CaHfSi4 (I-4m2)

The starting structure is that of EuSi2 (I4_1/amd), with Eu replaced by equal parts of Ca and Hf in one ordered arrangement.

Structure relaxed by LDA in the program VASP. Relaxed separately: the machine-learned potential SevenNet-0.

Computing times, on virtual CPUs of a shared server
Method | k-points | One run
LDA (VASP) | 10×10×10 | 3.9 min on 1 CPU
SevenNet-0 | n/a | under 1 s on 1 CPU
One run is the wall time to compute the 6-atom cell from scratch, at fixed geometry with those k-points, plus any analysis of its bands, orbitals and charges, which differs between methods.

A machine-learned potential finds that this structure, once disturbed, distorts and gains at least 8 meV per atom. The density of states is a broadened average over interpolated bands, and can be 20% or more from the value at the Fermi level itself.

The crystal is tetragonal (I-4m2). Its primitive cell in fractional coordinates:
a, b, c = 3.691, 3.691, 8.339 Å; α, β, γ = 102.79°, 77.21°, 90°
Si 0.1552 0.3448 0.6897
Si 0.5723 0.4277 0.8555
Si 0.3448 0.1552 0.3103
Si 0.4277 0.5723 0.1445
Ca 0.75 0.75 0.5
Hf 0 0 0

Formation energy (eV/atom): LDA gives −0.312, SevenNet-0 gives −0.315
Volume per atom (Å³): LDA gives 17.99, SevenNet-0 gives 18.33
Density of states at E_F (states/eV per atom): LDA gives 0.33

It has no band gap in LDA, and the states at the Fermi level are mainly Hf d and Si p.

At 0 K, SevenNet-0 finds it unstable, with imaginary vibration at the zone centre (down to 72i cm⁻¹).